Relaxed structures from a DFT study of interstitial Ti in InP (F-43m)

They can include metastable forms and reference structures, such as a clean host or a free molecule. Learned potentials proposed many of the starting structures, and made any amorphous part.

A periodic cell (In64P64Ti, charge +4), relaxed in r2SCAN+rVV10:
129
Lattice="-11.7714 0 11.7714 0 11.7714 11.7714 -11.7714 11.7714 0" pbc="T T T"
In -2.944 2.944 0.016
In -0.082 0.084 0.082
In -5.806 5.809 0.08
In -8.829 8.835 0.228
In -2.942 0.017 2.943
In -5.868 2.943 2.942
In -0.016 2.943 2.944
In -2.943 5.868 2.943
In -8.819 5.88 2.986
In -11.779 8.839 2.987
In -5.877 8.823 2.986
In -8.836 11.782 2.988
P -4.42 4.42 4.422
P -7.359 7.362 4.428
P -10.295 10.297 4.428
P -13.235 13.235 4.422
In -5.803 0.085 5.803
In -0.08 5.808 5.805
In -2.941 2.943 5.87
In -8.82 2.989 5.877
In -11.761 5.899 5.896
In -5.891 5.892 5.892
In -14.671 8.839 5.878
In -8.827 8.829 5.903
In -2.986 8.824 5.877
In -11.765 11.766 5.893
In -5.896 11.764 5.896
In -8.837 14.673 5.878
P -7.361 4.428 7.362
P -10.297 7.361 7.36
P -4.426 7.363 7.36
P -13.229 10.297 7.362
P -7.358 10.3 7.359
P -16.183 13.246 7.387
P -10.296 13.231 7.362
P -13.244 16.185 7.386
In -8.828 0.232 8.828
In -11.781 2.989 8.836
In -5.876 2.988 8.821
In -14.671 5.88 8.837
In -8.828 5.904 8.829
In -2.985 5.88 8.82
In -17.43 8.835 8.828
In -11.754 8.829 8.83
In -5.902 8.83 8.828
In -0.228 8.835 8.828
In -14.67 11.782 8.822
In -8.828 11.756 8.829
In -2.987 11.782 8.835
In -11.779 14.673 8.821
In -5.878 14.673 8.836
In -8.829 17.433 8.828
P -10.296 4.428 10.296
P -13.23 7.362 10.298
P -7.359 7.361 10.298
P -16.143 10.339 10.337
P -10.298 10.3 10.298
P -4.427 10.297 10.295
P -13.242 13.245 10.316
P -7.361 13.231 10.296
P -19.093 13.289 10.336
P -10.335 16.146 10.335
P -16.186 16.19 10.314
P -13.285 19.097 10.334
In -8.836 2.989 11.781
In -11.765 5.892 11.765
In -5.895 5.899 11.761
In -14.671 8.824 11.78
In -8.829 8.83 11.755
In -2.986 8.839 11.779
In -17.638 11.795 11.791
In -11.761 11.764 11.761
In -5.892 11.765 11.765
In -14.712 14.72 11.773
In -8.82 14.674 11.779
In -11.787 17.646 11.787
P -13.235 4.42 13.236
P -16.183 7.387 13.246
P -10.297 7.362 13.23
P -13.243 10.319 13.243
P -7.362 10.297 13.229
P -22.042 13.246 13.245
P -10.315 13.246 13.242
P -4.421 13.235 13.235
P -19.114 16.19 13.242
P -13.25 16.185 13.25
P -7.385 16.185 13.245
P -16.186 19.117 13.242
P -13.244 22.044 13.245
P -19.091 10.34 13.286
P -16.176 13.259 13.252
P -10.334 19.097 13.286
In -8.837 5.88 14.671
In -11.781 8.824 14.67
In -5.878 8.839 14.671
In -14.714 11.78 14.714
In -8.821 11.782 14.67
In -17.655 14.72 14.716
In -11.773 14.721 14.712
In -14.714 17.661 14.714
P -10.337 10.339 16.143
P -19.094 19.097 16.142
P -13.246 7.388 16.183
P -16.185 10.319 16.185
P -19.113 13.246 16.186
P -7.386 13.246 16.184
P -13.252 13.26 16.175
P -22.043 16.185 16.184
P -16.178 16.185 16.177
P -10.314 16.189 16.186
P -13.241 19.117 16.187
P -16.183 22.044 16.184
In -8.828 8.834 17.429
In -11.791 11.796 17.636
In -17.641 17.646 17.641
In -14.716 14.721 17.655
P -13.285 10.34 19.091
P -16.186 13.246 19.113
P -10.336 13.289 19.092
P -19.093 16.146 19.092
P -13.242 16.189 19.114
P -16.143 19.096 19.094
P -21.995 19.208 19.204
P -19.206 21.999 19.206
Ti -20.6 20.602 20.6
P -13.245 13.246 22.042
P -16.184 16.185 22.043
P -19.204 19.208 21.996
P -21.994 21.998 21.994

A periodic cell (In64P64Ti, charge +2, atomic moments summing to 1.4 μB), relaxed in r2SCAN+rVV10:
129
Lattice="-11.7714 0 11.7714 0 11.7714 11.7714 -11.7714 11.7714 0" pbc="T T T"
In -0.034 0.07 0.035
In -2.954 2.946 0.007
In -5.86 5.876 0.025
In -8.867 8.845 0.164
In -5.878 2.946 2.932
In -2.943 5.87 2.942
In -14.712 11.769 2.943
In -8.821 5.863 2.972
In -11.782 8.83 2.962
In -5.877 8.812 2.972
In -8.832 11.768 2.968
In -11.777 14.716 2.954
P -4.414 4.407 4.417
P -7.358 7.347 4.424
P -10.298 10.288 4.42
P -13.239 13.233 4.418
In -5.846 0.07 5.848
In -8.826 2.953 5.884
In -11.767 5.886 5.889
In -5.887 5.875 5.889
In -0.024 5.877 5.858
In -14.694 8.829 5.875
In -8.828 8.82 5.894
In -2.97 8.812 5.879
In -11.769 11.76 5.887
In -5.89 11.759 5.892
In -14.701 14.718 5.88
In -8.836 14.677 5.873
P -7.359 4.407 7.361
P -10.298 7.348 7.359
P -4.421 7.347 7.361
P -13.236 10.288 7.358
P -7.356 10.29 7.359
P -16.17 13.25 7.376
P -10.297 13.225 7.359
P -13.229 16.19 7.369
In -8.827 0.101 8.828
In -11.774 2.954 8.831
In -5.882 2.953 8.828
In -14.686 5.864 8.836
In -8.828 5.883 8.829
In -2.969 5.863 8.823
In -17.495 8.845 8.788
In -11.762 8.82 8.829
In -5.893 8.819 8.83
In -14.689 11.768 8.824
In -8.827 11.754 8.83
In -2.966 11.767 8.834
In -11.783 14.678 8.821
In -5.871 14.676 8.839
In -8.83 17.459 8.827
In -0.16 8.84 8.867
P -10.296 4.407 10.298
P -13.233 7.347 10.298
P -7.357 7.347 10.3
P -16.154 10.307 10.321
P -10.299 10.29 10.301
P -4.418 10.287 10.301
P -19.113 13.247 10.316
P -13.245 13.233 10.31
P -7.356 13.224 10.301
P -10.327 16.132 10.33
P -16.189 16.173 10.312
P -13.279 19.087 10.328
In -8.829 2.953 11.775
In -11.768 5.875 11.77
In -5.887 5.885 11.77
In -14.685 8.813 11.779
In -8.827 8.82 11.764
In -2.961 8.829 11.784
In -17.654 11.762 11.774
In -11.765 11.759 11.766
In -5.884 11.759 11.773
In -14.717 14.703 11.776
In -8.819 14.676 11.786
In -11.778 17.637 11.781
P -13.24 4.407 13.242
P -10.296 7.347 13.235
P -16.18 7.367 13.248
P -13.241 10.301 13.242
P -7.357 10.287 13.239
P -16.186 13.227 13.242
P -10.309 13.232 13.248
P -4.415 13.232 13.242
P -19.116 16.173 13.24
P -13.245 16.17 13.247
P -7.367 16.188 13.232
P -16.182 19.115 13.247
P -13.232 22.064 13.234
P -19.106 10.307 13.275
P -22.052 13.249 13.258
P -10.325 19.088 13.281
In -8.834 5.863 14.687
In -11.778 8.812 14.687
In -5.874 8.828 14.697
In -14.713 11.764 14.715
In -8.824 11.767 14.692
In -17.652 14.703 14.711
In -11.774 14.703 14.719
In -14.713 17.645 14.715
P -13.249 7.367 16.18
P -16.186 10.301 16.188
P -10.321 10.305 16.157
P -19.117 13.233 16.183
P -13.24 13.227 16.189
P -7.375 13.25 16.172
P -22.059 16.188 16.197
P -16.181 16.17 16.184
P -10.31 16.174 16.191
P -19.102 19.088 16.15
P -13.245 19.115 16.183
P -16.192 22.063 16.194
In -8.787 8.846 17.499
In -17.648 17.637 17.649
In -11.774 11.761 17.656
In -14.71 14.703 17.654
P -13.272 10.306 19.109
P -16.181 13.232 19.119
P -10.315 13.248 19.114
P -19.098 16.132 19.101
P -13.238 16.174 19.118
P -16.148 19.088 19.102
P -19.114 22.047 19.115
P -22.026 19.142 19.177
Ti -20.597 20.58 20.602
P -19.174 19.146 22.027
P -13.257 13.251 22.054
P -16.195 16.188 22.061
P -22.084 22.039 22.086

A periodic cell (In64P64Ti, charge +1, atomic moments summing to 2 μB), relaxed in r2SCAN+rVV10:
129
Lattice="-11.7714 0 11.7714 0 11.7714 11.7714 -11.7714 11.7714 0" pbc="T T T"
In -0.063 0.065 0.017
In -8.88 8.865 0.152
In -0.006 2.944 2.947
In -2.964 5.881 2.922
In -8.826 5.863 2.968
In -11.784 8.831 2.952
In -5.878 8.819 2.969
In -8.84 11.774 2.955
P -4.418 4.412 4.409
P -7.359 7.347 4.422
P -10.302 10.292 4.416
P -13.245 13.239 4.412
In -5.871 0.061 5.821
In -0.057 5.876 5.832
In -8.832 2.945 5.893
In -2.941 2.942 5.879
In -5.886 5.876 5.889
In -14.704 8.831 5.873
In -8.83 8.821 5.889
In -2.957 8.823 5.891
In -11.774 11.765 5.882
In -5.894 11.765 5.885
In -8.838 14.693 5.875
P -7.358 4.409 7.36
P -10.3 7.349 7.356
P -4.418 7.348 7.361
P -13.24 10.292 7.354
P -7.358 10.292 7.355
P -16.185 13.244 7.354
P -10.301 13.231 7.355
P -13.242 16.182 7.356
In -8.81 0.055 8.85
In -11.764 2.948 8.826
In -5.883 2.943 8.826
In -14.689 5.865 8.832
In -8.828 5.882 8.828
In -11.767 8.821 8.826
In -5.89 8.82 8.828
In -17.509 8.869 8.777
In -14.703 11.773 8.816
In -8.83 11.757 8.826
In -2.954 11.759 8.828
In -11.782 14.692 8.818
In -5.873 14.68 8.832
In -8.869 17.496 8.783
In -14.727 17.638 8.825
In -0.083 8.808 8.856
P -10.296 4.41 10.301
P -13.233 7.348 10.299
P -7.358 7.35 10.299
P -16.149 10.311 10.323
P -10.301 10.292 10.299
P -4.416 10.288 10.3
P -13.249 13.238 10.3
P -7.356 13.225 10.298
P -19.111 13.25 10.32
P -10.32 16.14 10.324
P -16.189 16.174 10.305
P -13.264 19.094 10.32
In -8.83 2.945 11.777
In -11.767 5.877 11.773
In -5.888 5.881 11.769
In -14.687 8.818 11.78
In -8.828 8.82 11.767
In -17.649 11.765 11.778
In -11.772 11.765 11.763
In -5.884 11.759 11.771
In -14.717 14.704 11.774
In -8.824 14.681 11.78
In -2.968 14.732 11.772
In -11.776 17.637 11.779
In -14.721 20.595 11.777
P -13.248 4.413 13.24
P -10.294 7.348 13.241
P -16.206 7.37 13.223
P -13.235 10.301 13.246
P -7.355 10.288 13.239
P -22.074 13.246 13.246
P -16.179 13.23 13.248
P -10.308 13.229 13.245
P -4.419 13.24 13.238
P -19.122 16.176 13.242
P -13.244 16.167 13.248
P -7.37 16.203 13.217
P -16.184 19.116 13.242
P -13.247 22.07 13.24
P -19.105 10.312 13.279
P -10.323 19.09 13.281
In -11.765 8.823 14.702
In -14.706 11.763 14.722
In -8.829 11.759 14.7
In -2.945 11.771 14.712
In -17.653 14.704 14.711
In -11.774 14.697 14.721
In -5.886 14.732 14.688
In -20.602 17.64 14.705
In -14.714 17.644 14.711
In -17.648 20.595 14.704
P -13.272 7.375 16.157
P -16.183 10.302 16.193
P -10.296 10.291 16.18
P -19.127 13.239 16.18
P -13.228 13.219 16.199
P -7.379 13.27 16.152
P -22.073 16.185 16.189
P -16.176 16.167 16.182
P -10.31 16.171 16.194
P -19.104 19.097 16.164
P -13.247 19.12 16.18
P -16.187 22.069 16.181
In -8.804 8.803 17.573
In -17.645 17.637 17.65
In -11.755 11.748 17.673
In -14.705 14.698 17.654
In -11.773 17.658 17.655
P -13.249 10.29 19.131
P -16.18 13.228 19.119
P -10.295 13.236 19.135
P -19.1 16.139 19.106
P -13.234 16.174 19.119
P -22.081 19.061 19.115
P -16.148 19.093 19.106
P -19.049 22.078 19.098
Ti -20.653 20.65 20.551
P -19.202 19.19 21.997
P -13.276 13.272 22.05
P -16.209 16.202 22.058
P -22.107 22.071 22.159
In -17.677 17.679 23.522

A periodic cell (In64P64Ti, charge +3, atomic moments summing to 0.8 μB), relaxed in r2SCAN+rVV10:
129
Lattice="-11.7714 0 11.7714 0 11.7714 11.7714 -11.7714 11.7714 0" pbc="T T T"
In -0.064 0.066 0.036
In -2.948 2.945 0.016
In -5.858 5.856 0.012
In -8.841 8.832 0.197
In -2.938 0.005 2.943
In -5.872 2.946 2.936
In -0.008 2.935 2.944
In -2.947 5.87 2.938
In -8.814 5.867 2.979
In -11.777 8.832 2.978
In -5.871 8.814 2.978
In -8.834 11.772 2.978
P -4.414 4.413 4.421
P -7.356 7.354 4.427
P -10.295 10.291 4.429
P -13.235 13.233 4.422
In -5.82 0.076 5.82
In -0.083 5.804 5.814
In -2.94 2.937 5.875
In -8.819 2.974 5.879
In -11.761 5.89 5.894
In -5.886 5.882 5.889
In -14.677 8.83 5.881
In -8.825 8.821 5.9
In -2.978 8.823 5.883
In -11.764 11.762 5.893
In -5.894 11.762 5.893
In -8.829 14.676 5.885
P -7.358 4.42 7.362
P -10.296 7.353 7.361
P -4.424 7.356 7.362
P -13.229 10.291 7.362
P -7.357 10.294 7.359
P -16.179 13.242 7.385
P -10.293 13.228 7.363
P -13.247 16.176 7.39
In -8.836 0.188 8.816
In -11.782 2.977 8.839
In -5.878 2.971 8.825
In -14.675 5.864 8.842
In -8.828 5.891 8.83
In -2.976 5.879 8.829
In -17.455 8.831 8.81
In -11.757 8.82 8.832
In -5.898 8.824 8.829
In -0.19 8.834 8.822
In -14.675 11.771 8.827
In -8.825 11.753 8.832
In -2.984 11.781 8.84
In -11.771 14.675 8.83
In -5.867 14.676 8.843
In -8.834 17.456 8.817
P -10.296 4.42 10.3
P -13.231 7.354 10.3
P -7.358 7.353 10.298
P -16.145 10.322 10.332
P -10.298 10.295 10.299
P -4.425 10.293 10.299
P -13.241 13.24 10.315
P -7.358 13.23 10.299
P -19.103 13.273 10.328
P -10.324 16.146 10.338
P -16.185 16.182 10.315
P -13.273 19.103 10.334
In -8.836 2.969 11.782
In -11.769 5.882 11.771
In -5.893 5.888 11.767
In -14.68 8.814 11.787
In -8.829 8.823 11.757
In -2.974 8.836 11.784
In -17.645 11.776 11.787
In -11.762 11.762 11.766
In -5.887 11.766 11.77
In -14.713 14.71 11.777
In -8.813 14.679 11.788
In -11.781 17.643 11.792
P -13.236 4.413 13.244
P -16.19 7.367 13.238
P -10.296 7.356 13.232
P -13.24 10.311 13.245
P -7.358 10.293 13.23
P -22.053 13.234 13.241
P -16.181 13.243 13.247
P -10.31 13.241 13.244
P -4.416 13.233 13.242
P -19.117 16.182 13.245
P -7.366 16.189 13.238
P -16.184 19.113 13.245
P -13.235 22.054 13.24
P -19.097 10.322 13.287
P -13.247 16.176 13.25
P -10.327 19.091 13.291
In -8.832 5.879 14.683
In -11.774 8.822 14.679
In -5.876 8.834 14.682
In -14.714 11.771 14.715
In -8.818 11.778 14.676
In -17.653 14.709 14.715
In -11.771 14.711 14.717
In -14.711 17.65 14.717
P -13.248 7.382 16.182
P -16.185 10.311 16.189
P -10.325 10.332 16.151
P -19.117 13.241 16.186
P -13.248 13.247 16.18
P -7.378 13.249 16.178
P -22.045 16.18 16.187
P -16.177 16.174 16.179
P -10.309 16.182 16.189
P -19.097 19.102 16.157
P -13.24 19.114 16.186
P -16.183 22.049 16.189
In -8.832 8.833 17.476
In -11.784 11.785 17.644
In -17.637 17.64 17.645
In -14.712 14.711 17.657
P -13.282 10.336 19.103
P -16.187 13.239 19.114
P -10.334 13.283 19.099
P -19.087 16.142 19.102
P -13.238 16.183 19.115
P -16.137 19.086 19.099
P -22.035 19.15 19.175
P -19.155 22.026 19.189
Ti -20.633 20.608 20.556
P -13.258 13.255 22.048
P -19.189 19.193 22.011
P -22.009 22.015 22.042
P -16.181 16.181 22.058

A periodic cell (In27P27Ti, charge +1, atomic moments summing to 2.2 μB), relaxed in r2SCAN+rVV10:
55
Lattice="-8.8286 0 8.8286 0 8.8286 8.8286 -8.8286 8.8286 0" pbc="T T T"
In -8.821 8.798 0.022
In -0.023 2.941 2.95
In -8.845 5.898 2.949
In -2.982 5.862 2.932
In -5.919 8.797 2.931
In -5.842 2.914 2.952
In -11.774 8.8 2.976
P -4.433 4.389 4.439
P -7.376 7.327 4.427
P -10.311 10.288 4.419
In -5.909 5.867 5.899
In -8.87 8.802 5.882
In -2.959 8.798 5.897
In -11.79 11.729 5.9
In -5.907 11.743 5.89
In -8.822 14.684 5.911
In -8.851 2.918 5.96
P -7.369 4.393 7.375
P -10.381 7.335 7.352
P -4.435 7.329 7.371
Ti -13.277 7.373 7.358
P -13.266 10.224 7.372
P -7.372 10.251 7.358
P -10.325 13.217 7.37
In -8.876 5.865 8.827
In -5.907 8.802 8.846
In -14.735 11.734 8.846
In -8.851 11.73 8.78
In -2.959 11.748 8.839
In -11.792 14.694 8.839
In -11.66 8.942 8.977
In -6.031 14.532 8.957
P -13.282 7.33 10.245
P -10.329 4.39 10.306
P -7.366 7.307 10.305
P -16.213 10.284 10.32
P -4.42 10.254 10.312
P -13.262 13.221 10.307
P -10.319 16.156 10.308
P -10.24 10.329 10.398
P -7.442 13.126 10.372
In -8.849 8.716 11.787
In -11.852 11.739 11.784
In -14.721 14.688 11.81
P -7.464 10.344 13.169
P -10.253 13.133 13.187
P -10.328 7.304 13.266
P -13.27 10.246 13.255
P -16.2 13.211 13.259
P -13.248 16.164 13.315
In -6.047 8.956 14.587
In -11.661 14.551 14.592
P -10.318 10.251 16.207
P -13.26 13.244 16.187
P -16.14 16.158 16.21

A periodic cell (In64P64Ti, charge +1, atomic moments summing to 2.2 μB), relaxed in r2SCAN+rVV10:
129
Lattice="-11.7714 0 11.7714 0 11.7714 11.7714 -11.7714 11.7714 0" pbc="T T T"
In -2.909 2.907 0.029
In -5.915 5.911 0.028
In -2.908 0.031 2.909
In -8.797 5.912 2.911
In -2.942 5.886 2.943
In -5.875 2.95 2.951
In -11.769 8.823 2.966
P -4.409 4.417 4.42
P -7.359 7.361 4.423
P -10.297 10.306 4.411
P -13.235 13.24 4.424
In -5.919 0.032 5.919
In -8.797 2.909 5.917
In -5.885 5.887 5.887
In -0.002 5.887 5.888
In -8.852 8.825 5.883
In -2.941 8.822 5.887
In -11.776 11.748 5.891
In -14.712 14.716 5.888
P -10.364 7.357 7.348
P -7.36 10.286 7.347
P -10.309 13.24 7.35
P -7.36 4.423 7.363
Ti -13.249 7.375 7.352
P -4.414 7.354 7.357
P -13.243 10.235 7.358
P -16.176 13.241 7.364
P -13.242 16.184 7.357
In -11.774 2.96 8.823
In -8.857 5.889 8.819
In -2.94 5.888 8.826
In -17.631 8.822 8.828
In -5.886 8.824 8.825
In -14.709 11.749 8.824
In -20.6 11.766 8.836
In -8.797 11.8 8.794
In -2.94 11.765 8.825
In -17.657 14.718 8.835
In -11.772 14.716 8.826
In -5.916 14.677 8.795
In -11.772 20.594 8.826
In -11.625 8.973 8.976
P -13.252 7.357 10.235
P -10.301 4.412 10.298
P -7.361 7.345 10.288
P -16.188 10.305 10.302
P -4.407 10.287 10.293
P -19.13 13.244 10.298
P -13.249 13.241 10.29
P -7.356 13.236 10.308
P -16.182 16.188 10.296
P -10.303 16.188 10.295
P -13.242 19.125 10.301
P -10.207 10.385 10.392
In -11.781 5.889 11.743
In -14.716 8.823 11.747
In -8.828 2.944 11.771
In -20.599 8.832 11.769
In -8.797 8.792 11.803
In -23.533 11.767 11.768
In -17.661 11.778 11.774
In -11.804 11.801 11.802
In -5.875 11.757 11.76
In -14.72 14.718 11.77
In -8.836 14.719 11.761
In -17.655 17.649 11.768
In -11.771 17.658 11.769
In -14.711 20.596 11.772
P -13.237 4.422 13.239
P -10.311 7.344 13.238
P -16.177 7.36 13.24
P -19.127 10.299 13.241
P -13.251 10.286 13.239
P -7.357 10.304 13.242
P -22.072 13.244 13.24
P -16.184 13.243 13.243
P -10.29 13.237 13.243
P -4.423 13.238 13.241
P -19.129 16.186 13.241
P -13.248 16.194 13.245
P -7.356 16.172 13.242
P -16.174 19.116 13.246
P -10.307 19.132 13.244
P -13.233 22.058 13.245
In -17.657 8.832 14.713
In -11.774 8.823 14.713
In -5.918 8.791 14.681
In -20.596 11.778 14.708
In -14.723 11.765 14.714
In -8.839 11.757 14.724
In -23.536 14.717 14.715
In -17.66 14.714 14.71
In -11.803 14.679 14.682
In -20.602 17.648 14.716
In -14.705 17.66 14.741
P -10.211 16.089 16.096
P -16.28 22.162 16.09
P -13.242 7.353 16.185
P -16.182 10.29 16.187
P -10.305 10.286 16.191
P -19.127 13.243 16.185
P -13.249 13.237 16.194
P -7.358 13.239 16.175
P -22.074 16.186 16.189
P -16.185 16.182 16.184
P -19.124 19.115 16.197
P -13.235 19.128 16.25
In -11.626 17.508 17.511
In -14.863 20.751 17.506
In -17.656 11.766 17.647
In -11.773 11.764 17.658
In -20.6 14.716 17.65
In -14.711 14.731 17.657
In -17.627 17.66 17.665
In -20.598 20.594 17.66
P -13.242 10.293 19.128
P -16.174 13.237 19.119
P -10.309 13.238 19.135
P -19.123 16.193 19.122
P -13.243 16.239 19.125
P -22.069 19.124 19.128
P -16.118 19.128 19.135
P -19.124 22.057 19.137
In -20.599 17.657 20.598
In -14.857 17.503 20.742
P -13.234 13.239 22.06
P -19.124 19.132 22.062
P -22.073 22.063 22.068
P -16.273 16.087 22.159

A periodic cell (In27P27Ti, charge +1, atomic moments summing to 0.8 μB), relaxed in r2SCAN+rVV10:
55
Lattice="-8.8286 0 8.8286 0 8.8286 8.8286 -8.8286 8.8286 0" pbc="T T T"
In -8.821 8.8 0.022
In -0.023 2.94 2.949
In -8.846 5.899 2.948
In -2.983 5.864 2.928
In -5.919 8.8 2.931
In -5.841 2.915 2.952
In -11.774 8.801 2.977
P -4.432 4.39 4.438
P -7.376 7.328 4.427
P -10.312 10.289 4.42
In -5.909 5.867 5.899
In -8.87 8.804 5.882
In -2.959 8.798 5.896
In -11.792 11.73 5.902
In -5.908 11.742 5.888
In -8.818 14.686 5.912
In -8.852 2.919 5.961
P -10.387 7.337 7.348
P -7.369 4.394 7.375
P -4.435 7.33 7.37
Ti -13.277 7.362 7.362
P -13.265 10.214 7.373
P -7.371 10.251 7.358
P -10.324 13.219 7.369
In -8.879 5.866 8.825
In -5.907 8.802 8.846
In -14.733 11.735 8.843
In -8.851 11.731 8.778
In -2.958 11.748 8.84
In -11.792 14.694 8.838
In -11.658 8.941 8.978
In -6.03 14.525 8.955
P -13.287 7.333 10.24
P -10.328 4.391 10.306
P -7.366 7.306 10.306
P -16.212 10.286 10.319
P -4.42 10.254 10.311
P -13.263 13.222 10.308
P -10.319 16.157 10.307
P -10.24 10.33 10.397
P -7.442 13.126 10.372
In -8.849 8.716 11.787
In -11.853 11.74 11.784
In -14.72 14.69 11.814
P -7.463 10.345 13.17
P -10.254 13.134 13.187
P -10.327 7.303 13.266
P -13.269 10.247 13.256
P -16.202 13.211 13.258
P -13.245 16.165 13.323
In -6.048 8.956 14.588
In -11.662 14.546 14.595
P -10.319 10.252 16.207
P -13.26 13.236 16.186
P -16.134 16.16 16.215

A periodic cell (In27P27Ti, charge +4), relaxed in HSE06:
55
Lattice="-8.8286 0 8.8286 0 8.8286 8.8286 -8.8286 8.8286 0" pbc="T T T"
In -0.078 0.077 0.078
In -2.883 2.88 0.064
In -5.882 5.899 0.217
In -2.864 0.079 2.868
In -0.067 2.876 2.881
In -5.874 2.964 2.966
In -8.803 5.888 2.973
In -2.968 5.867 2.969
In -5.897 8.799 2.975
P -4.42 4.411 4.426
P -7.348 7.337 4.43
P -10.292 10.291 4.465
In -5.889 0.219 5.885
In -8.81 2.964 5.897
In -2.964 2.964 5.882
In -11.56 5.899 5.894
In -5.887 5.875 5.89
In -0.215 5.901 5.879
In -8.801 8.798 5.883
In -2.973 8.802 5.897
In -5.889 11.561 5.888
P -7.352 4.411 7.354
P -4.424 7.338 7.35
P -10.27 7.389 7.405
P -13.211 10.323 7.395
P -7.387 10.269 7.392
P -10.323 13.215 7.383
In -5.898 2.964 8.811
In -8.808 5.867 8.808
In -2.97 5.889 8.806
In -11.758 8.849 8.848
In -5.876 8.801 8.803
In -8.832 11.775 8.834
P -10.301 4.445 10.303
P -13.202 7.389 10.337
P -7.402 7.393 10.268
P -16.143 10.29 10.311
P -10.304 10.323 10.301
P -4.456 10.292 10.296
P -13.224 13.215 10.279
P -7.379 13.212 10.329
P -10.299 16.131 10.304
In -5.896 5.902 11.56
In -8.85 8.852 11.754
In -11.774 11.775 11.771
P -10.334 7.393 13.202
P -13.216 10.269 13.217
P -7.395 10.326 13.207
P -10.278 13.212 13.223
P -16.104 13.313 13.329
P -13.323 16.096 13.328
Ti -14.715 14.71 14.718
P -10.308 10.292 16.145
P -13.324 13.313 16.108
P -16.106 16.097 16.109

A periodic cell (In27P27Ti, charge +3, net moment 1 μB), relaxed in HSE06:
55
Lattice="-8.8286 0 8.8286 0 8.8286 8.8286 -8.8286 8.8286 0" pbc="T T T"
In -2.917 2.934 0.031
In -0.07 0.072 0.066
In -5.888 5.902 0.191
In -2.883 0.072 2.878
In -0.042 2.925 2.902
In -5.873 2.953 2.963
In -8.81 5.886 2.966
In -2.958 5.867 2.962
In -5.899 8.808 2.962
P -4.419 4.411 4.426
P -7.352 7.343 4.426
P -10.292 10.298 4.448
In -5.888 0.17 5.886
In -8.813 2.952 5.899
In -2.959 2.954 5.879
In -11.584 5.9 5.887
In -5.888 5.881 5.889
In -0.183 5.904 5.885
In -8.817 8.808 5.88
In -2.958 8.808 5.9
In -5.889 11.575 5.888
P -7.354 4.411 7.355
P -4.421 7.344 7.354
P -10.276 7.382 7.398
P -13.218 10.312 7.386
P -7.383 10.264 7.388
P -10.32 13.214 7.378
In -5.899 2.954 8.814
In -8.815 5.869 8.816
In -2.964 5.888 8.811
In -11.761 8.845 8.847
In -5.875 8.809 8.818
In -8.829 11.773 8.832
P -10.303 4.439 10.3
P -13.207 7.381 10.332
P -7.396 7.385 10.277
P -16.156 10.297 10.312
P -10.304 10.32 10.303
P -4.444 10.301 10.293
P -13.229 13.215 10.282
P -7.374 13.211 10.328
P -10.3 16.139 10.305
In -5.89 5.906 11.59
In -8.847 8.849 11.758
In -11.777 11.774 11.774
P -10.326 7.384 13.209
P -13.218 10.264 13.221
P -7.385 10.314 13.218
P -10.277 13.209 13.228
P -16.115 13.271 13.318
P -13.27 16.115 13.29
Ti -14.718 14.724 14.712
P -13.315 13.285 16.114
P -10.312 10.3 16.159
P -16.144 16.116 16.159

A periodic cell (In27P27Ti, charge +2, net moment 2 μB), relaxed in HSE06:
55
Lattice="-8.8286 0 8.8286 0 8.8286 8.8286 -8.8286 8.8286 0" pbc="T T T"
In -2.929 2.944 0.018
In -5.925 5.91 0.147
In -2.902 0.081 2.905
In -8.824 5.898 2.943
In -5.896 8.808 2.949
In -5.879 2.946 2.96
In -2.953 5.866 2.958
P -4.418 4.406 4.423
P -7.353 7.341 4.417
P -10.277 10.314 4.436
In -11.623 5.904 5.849
In -5.882 0.113 5.885
In -8.814 2.947 5.892
In -2.954 2.946 5.881
In -5.885 5.882 5.886
In -0.143 5.9 5.925
In -8.82 8.81 5.874
In -2.948 8.806 5.9
In -5.887 11.586 5.884
P -7.349 4.406 7.353
P -4.413 7.339 7.359
P -10.278 7.363 7.377
P -13.221 10.3 7.377
P -7.378 10.255 7.386
P -10.324 13.209 7.386
In -5.889 2.946 8.814
In -8.816 5.867 8.816
In -2.943 5.896 8.831
In -11.766 8.822 8.833
In -5.872 8.805 8.825
In -8.831 11.76 8.835
In -8.866 0.081 8.865
P -10.301 4.428 10.299
P -13.22 7.361 10.323
P -7.376 7.36 10.283
P -16.161 10.31 10.316
P -10.298 10.286 10.302
P -4.435 10.31 10.286
P -13.217 13.209 10.278
P -7.377 13.21 10.326
P -10.297 16.189 10.301
In -5.843 5.909 11.63
In -8.843 2.947 11.748
In -8.832 8.823 11.769
In -11.765 11.759 11.768
P -10.316 7.361 13.227
P -13.215 10.255 13.22
P -7.375 10.3 13.227
P -10.271 13.212 13.218
P -13.226 16.168 13.235
P -16.137 13.251 13.295
Ti -14.711 14.696 14.717
P -13.29 13.258 16.136
P -10.317 10.313 16.165
P -16.194 16.167 16.198

A periodic cell (In27P27Ti, charge +1, net moment 3 μB), relaxed in HSE06:
55
Lattice="-8.8286 0 8.8286 0 8.8286 8.8286 -8.8286 8.8286 0" pbc="T T T"
In -2.974 5.862 2.927
In -5.915 8.799 2.929
In -5.839 2.912 2.954
In -0.022 2.93 2.953
In -8.848 5.907 2.951
P -4.423 4.394 4.436
P -7.37 7.334 4.431
P -10.316 10.281 4.423
In -5.907 5.863 5.9
In -8.872 8.799 5.887
In -2.962 8.799 5.898
In -11.794 11.727 5.899
In -5.908 11.754 5.894
In -8.82 14.686 5.909
In -8.85 2.914 5.962
P -7.37 4.394 7.383
P -10.38 7.333 7.355
P -4.432 7.325 7.37
Ti -13.274 7.364 7.361
P -13.262 10.219 7.371
P -7.37 10.251 7.354
P -10.328 13.219 7.359
In -8.878 5.866 8.83
In -5.905 8.798 8.84
In -14.733 11.727 8.84
In -8.849 11.738 8.776
In -2.962 11.758 8.838
In -11.792 14.691 8.84
In -8.821 17.626 8.846
In -11.661 8.938 8.977
In -6.035 14.539 8.964
P -10.321 4.386 10.309
P -13.279 7.327 10.252
P -7.366 7.304 10.303
P -16.21 10.281 10.316
P -4.416 10.254 10.304
P -13.273 13.22 10.305
P -10.324 16.165 10.305
P -10.235 10.338 10.395
P -7.447 13.124 10.385
In -8.851 8.719 11.784
In -11.854 11.739 11.782
In -14.723 14.69 11.81
In -11.782 17.628 11.806
P -7.465 10.345 13.167
P -10.245 13.127 13.181
P -10.33 7.3 13.269
P -13.277 10.251 13.26
P -16.203 13.213 13.254
P -13.25 16.16 13.313
In -6.043 8.949 14.588
In -11.66 14.552 14.591
P -10.324 10.253 16.214
P -13.262 13.253 16.191
P -16.142 16.157 16.208
